Relaxed structures: MgAg

Biaxial strain was applied to MgAg in the (110) plane. Positive strain is tensile. The atoms and the rest of the lattice relaxed, so that the only stress is the imposed one.

MgAg (Pm-3m), +0.8% biaxial strain in the (110) plane, relaxed in PBEsol (our DFT code):
{"group": "Cmmm", "cell": {"a": 4.62, "b": 4.682, "c": 3.31}, "sites": [["Ag", "2a", 0, 0, 0], ["Mg", "2c", 0, 0.5, 0.5]]}

MgAg (Pm-3m), +0.8% biaxial strain in the (110) plane, relaxed in PBE (VASP):
{"group": "Cmmm", "cell": {"a": 4.69, "b": 4.753, "c": 3.361}, "sites": [["Ag", "2a", 0, 0, 0], ["Mg", "2c", 0, 0.5, 0.5]]}

MgAg (Pm-3m), +0.8% biaxial strain in the (110) plane, relaxed in r2SCAN (our DFT code):
{"group": "Cmmm", "cell": {"a": 4.648, "b": 4.711, "c": 3.331}, "sites": [["Ag", "2a", 0, 0, 0], ["Mg", "2c", 0, 0.5, 0.5]]}

MgAg (Pm-3m), +0.8% biaxial strain in the (110) plane, relaxed in optB88-vdW (SIESTA):
{"group": "Cmmm", "cell": {"a": 4.675, "b": 4.735, "c": 3.348}, "sites": [["Ag", "2a", 0, 0, 0], ["Mg", "2c", 0, 0.5, 0.5]]}

MgAg (Pm-3m), +1.6% biaxial strain in the (110) plane, relaxed in PBEsol (our DFT code):
{"group": "Cmmm", "cell": {"a": 4.594, "b": 4.719, "c": 3.337}, "sites": [["Ag", "2a", 0, 0, 0], ["Mg", "2c", 0, 0.5, 0.5]]}

MgAg (Pm-3m), +1.6% biaxial strain in the (110) plane, relaxed in PBE (VASP):
{"group": "Cmmm", "cell": {"a": 4.664, "b": 4.79, "c": 3.387}, "sites": [["Ag", "2a", 0, 0, 0], ["Mg", "2c", 0, 0.5, 0.5]]}

MgAg (Pm-3m), +1.6% biaxial strain in the (110) plane, relaxed in r2SCAN (our DFT code):
{"group": "Cmmm", "cell": {"a": 4.622, "b": 4.748, "c": 3.357}, "sites": [["Ag", "2a", 0, 0, 0], ["Mg", "2c", 0, 0.5, 0.5]]}

MgAg (Pm-3m), +1.6% biaxial strain in the (110) plane, relaxed in optB88-vdW (SIESTA):
{"group": "Cmmm", "cell": {"a": 4.65, "b": 4.773, "c": 3.375}, "sites": [["Ag", "2a", 0, 0, 0], ["Mg", "2c", 0, 0.5, 0.5]]}

MgAg (Pm-3m), +2.4% biaxial strain in the (110) plane, relaxed in PBEsol (our DFT code):
{"group": "Cmmm", "cell": {"a": 4.568, "b": 4.756, "c": 3.363}, "sites": [["Ag", "2a", 0, 0, 0], ["Mg", "2c", 0, 0.5, 0.5]]}

MgAg (Pm-3m), +2.4% biaxial strain in the (110) plane, relaxed in PBE (VASP):
{"group": "Cmmm", "cell": {"a": 4.64, "b": 4.828, "c": 3.414}, "sites": [["Ag", "2a", 0, 0, 0], ["Mg", "2c", 0, 0.5, 0.5]]}

MgAg (Pm-3m), +2.4% biaxial strain in the (110) plane, relaxed in r2SCAN (our DFT code):
{"group": "Cmmm", "cell": {"a": 4.596, "b": 4.786, "c": 3.384}, "sites": [["Ag", "2a", 0, 0, 0], ["Mg", "2c", 0, 0.5, 0.5]]}

MgAg (Pm-3m), +2.4% biaxial strain in the (110) plane, relaxed in optB88-vdW (SIESTA):
{"group": "Cmmm", "cell": {"a": 4.625, "b": 4.811, "c": 3.402}, "sites": [["Ag", "2a", 0, 0, 0], ["Mg", "2c", 0, 0.5, 0.5]]}

MgAg (Pm-3m), +2.4% biaxial strain in the (110) plane, other dimensions held, relaxed in PBEsol (our DFT code):
{"group": "Cmmm", "cell": {"a": 4.645, "b": 4.756, "c": 3.363}, "sites": [["Ag", "2a", 0, 0, 0], ["Mg", "2c", 0, 0.5, 0.5]]}

MgAg (Pm-3m), +2.4% biaxial strain in the (110) plane, other dimensions held, relaxed in PBE (VASP):
{"group": "Cmmm", "cell": {"a": 4.715, "b": 4.828, "c": 3.414}, "sites": [["Ag", "2a", 0, 0, 0], ["Mg", "2c", 0, 0.5, 0.5]]}

MgAg (Pm-3m), +2.4% biaxial strain in the (110) plane, other dimensions held, relaxed in r2SCAN (our DFT code):
{"group": "Cmmm", "cell": {"a": 4.673, "b": 4.786, "c": 3.384}, "sites": [["Ag", "2a", 0, 0, 0], ["Mg", "2c", 0, 0.5, 0.5]]}

MgAg (Pm-3m), +2.4% biaxial strain in the (110) plane, other dimensions held, relaxed in optB88-vdW (SIESTA):
{"group": "Cmmm", "cell": {"a": 4.698, "b": 4.811, "c": 3.402}, "sites": [["Ag", "2a", 0, 0, 0], ["Mg", "2c", 0, 0.5, 0.5]]}
